Relaxed structures: Rb3CoH6

In Rb3CoH6, every Co atom was replaced by Ni or Rh. Each began in the structure of Rb3CoH6, and the atoms and the lattice relaxed within its symmetry.

Rb3CoH6 (Fm-3m), relaxed in r2SCAN (VASP):
{"group": "Fm-3m", "cell": {"a": 8.498}, "sites": [["Co", "4b", 0, 0, 0.5], ["H", "24e", 0, 0, 0.3167], ["Rb", "4a", 0, 0, 0], ["Rb", "8c", 0.25, 0.25, 0.25]]}

Rb3CoH6 (Fm-3m), relaxed in LDA (VASP):
{"group": "Fm-3m", "cell": {"a": 8.271}, "sites": [["Co", "4b", 0, 0, 0.5], ["H", "24e", 0, 0, 0.3142], ["Rb", "4a", 0, 0, 0], ["Rb", "8c", 0.25, 0.25, 0.25]]}

Rb3CoH6 (Fm-3m), relaxed in LAK (VASP):
{"group": "Fm-3m", "cell": {"a": 8.549}, "sites": [["Co", "4b", 0, 0, 0.5], ["H", "24e", 0, 0, 0.314], ["Rb", "4a", 0, 0, 0], ["Rb", "8c", 0.25, 0.25, 0.25]]}

Rb3CoH6 (Fm-3m), relaxed in mBEEF (VASP):
{"group": "Fm-3m", "cell": {"a": 8.649}, "sites": [["Co", "4b", 0, 0, 0.5], ["H", "24e", 0, 0, 0.319], ["Rb", "4a", 0, 0, 0], ["Rb", "8c", 0.25, 0.25, 0.25]]}

Rb3CoH6 (Fm-3m), relaxed in HSEsol (VASP):
{"group": "Fm-3m", "cell": {"a": 8.406}, "sites": [["Co", "4b", 0, 0, 0.5], ["H", "24e", 0, 0, 0.3156], ["Rb", "4a", 0, 0, 0], ["Rb", "8c", 0.25, 0.25, 0.25]]}

Rb3CoH6 (Fm-3m), relaxed in AM05 (SIESTA):
{"group": "Fm-3m", "cell": {"a": 8.526}, "sites": [["Co", "4b", 0, 0, 0.5], ["H", "24e", 0, 0, 0.3178], ["Rb", "4a", 0, 0, 0], ["Rb", "8c", 0.25, 0.25, 0.25]]}

Rb3NiH6 (Fm-3m), relaxed in mBEEF (VASP):
{"group": "Fm-3m", "cell": {"a": 8.802}, "sites": [["H", "24e", 0, 0, 0.32], ["Ni", "4b", 0, 0, 0.5], ["Rb", "4a", 0, 0, 0], ["Rb", "8c", 0.25, 0.25, 0.25]]}

Rb3NiH6 (Fm-3m), relaxed in HSE06 (VASP):
{"group": "Fm-3m", "cell": {"a": 8.704}, "sites": [["H", "24e", 0, 0, 0.3199], ["Ni", "4b", 0, 0, 0.5], ["Rb", "4a", 0, 0, 0], ["Rb", "8c", 0.25, 0.25, 0.25]]}

Rb3NiH6 (Fm-3m), relaxed in AM05 (SIESTA):
{"group": "Fm-3m", "cell": {"a": 8.689}, "sites": [["H", "24e", 0, 0, 0.3192], ["Ni", "4b", 0, 0, 0.5], ["Rb", "4a", 0, 0, 0], ["Rb", "8c", 0.25, 0.25, 0.25]]}

Rb3RhH6 (Fm-3m), relaxed in PBEsol (GPAW):
{"group": "Fm-3m", "cell": {"a": 8.621}, "sites": [["H", "24e", 0, 0, 0.3073], ["Rb", "4a", 0, 0, 0], ["Rb", "8c", 0.25, 0.25, 0.25], ["Rh", "4b", 0, 0, 0.5]]}

Rb3RhH6 (Fm-3m), relaxed in LDA (VASP):
{"group": "Fm-3m", "cell": {"a": 8.472}, "sites": [["H", "24e", 0, 0, 0.3049], ["Rb", "4a", 0, 0, 0], ["Rb", "8c", 0.25, 0.25, 0.25], ["Rh", "4b", 0, 0, 0.5]]}

Rb3RhH6 (Fm-3m), relaxed in LAK (VASP):
{"group": "Fm-3m", "cell": {"a": 8.741}, "sites": [["H", "24e", 0, 0, 0.3067], ["Rb", "4a", 0, 0, 0], ["Rb", "8c", 0.25, 0.25, 0.25], ["Rh", "4b", 0, 0, 0.5]]}

Rb3RhH6 (Fm-3m), relaxed in mBEEF (VASP):
{"group": "Fm-3m", "cell": {"a": 8.827}, "sites": [["H", "24e", 0, 0, 0.3111], ["Rb", "4a", 0, 0, 0], ["Rb", "8c", 0.25, 0.25, 0.25], ["Rh", "4b", 0, 0, 0.5]]}

Rb3RhH6 (Fm-3m), relaxed in HSEsol (VASP):
{"group": "Fm-3m", "cell": {"a": 8.601}, "sites": [["H", "24e", 0, 0, 0.3076], ["Rb", "4a", 0, 0, 0], ["Rb", "8c", 0.25, 0.25, 0.25], ["Rh", "4b", 0, 0, 0.5]]}

Rb3RhH6 (Fm-3m), relaxed in AM05 (SIESTA):
{"group": "Fm-3m", "cell": {"a": 8.722}, "sites": [["H", "24e", 0, 0, 0.3086], ["Rb", "4a", 0, 0, 0], ["Rb", "8c", 0.25, 0.25, 0.25], ["Rh", "4b", 0, 0, 0.5]]}
